Crystal record: NiGe2 (P-3m1)

This crystal was modelled from NiAl2 (P-3m1; itself made from Al by substitution) by replacing Al by Ge.

Method
We optimised the atoms and lattice with plane-wave PBEsol in GPAW, keeping the symmetry. For comparison we relaxed it with the machine-learned potential MACE-MPA-0 and PBE (VASP).

Computing times, on virtual CPUs of a shared server
Method | k-points | One run
PBEsol (GPAW) | 14×14×6 | 79 s on 2 CPUs
PBE (VASP) | 14×14×6 | not given
MACE-MPA-0 | n/a | under 1 s on 1 CPU
One run is the wall time to compute the 3-atom cell from scratch, at fixed geometry with those k-points, plus any analysis of its bands, orbitals and charges, which differs between methods.

The cell's proportions changed by 23% as it relaxed. A machine-learned potential finds that this structure, once disturbed, distorts and gains at least 75 meV per atom. The density of states is a broadened average over interpolated bands, and can be 20% or more from the value at the Fermi level itself. In a related crystal, the mean Fermi velocity still moved on a denser k-mesh. The properties listed below are for a state with no moment on Ni. The Fermi velocity is from interpolated bands, which at times puts it 10 to 20% too low.

Structure
The crystal is trigonal (P-3m1). Its primitive cell in POSCAR format:
NiGe2
1.0
0 2.6579 1.5346
0 -2.6579 1.5346
5.4195 0 0
Ge Ni
2 1
Direct
0.3333 0.6667 0.7002
0.6667 0.3333 0.2998
0 0 0

Stability
At 0 K, MACE-MPA-0 finds it unstable, with imaginary vibration in a supercell of 12 atoms (down to 89i cm⁻¹).

Properties
Property | Method and value
Formation energy (eV/atom) | PBEsol gives −0.088, MACE-MPA-0 gives 0.017, PBE gives −0.029
Volume per atom (Å³) | PBEsol gives 14.74, MACE-MPA-0 gives 15.74, PBE gives 15.57
Bulk modulus (GPa) | MACE-MPA-0 gives 85
Density of states at E_F (states/eV per atom) | PBEsol gives 0.35, PBE gives 0.39
Mean Fermi velocity (10⁵ m/s) | PBEsol gives 8.9, PBE gives 8.3

It has no band gap in PBEsol, and the states at the Fermi level are mainly Ni d and Ge p.